Relaxed structures: SiO2

In SiO2, every Si atom was replaced by C, Ge or Sn. Each began in the structure of SiO2, and the atoms and the lattice relaxed within its symmetry.

SnO2 (P6322), unstable to distortion according to a learned potential, relaxed in PBEsol:
{"group": "P6_322", "cell": {"a": 5.678, "c": 10.304}, "sites": [["O", "2c", "1/3", "2/3", 0.25], ["O", "6g", 0, 0.3552, 0], ["Sn", "4f", "1/3", "2/3", 0.0639]]}
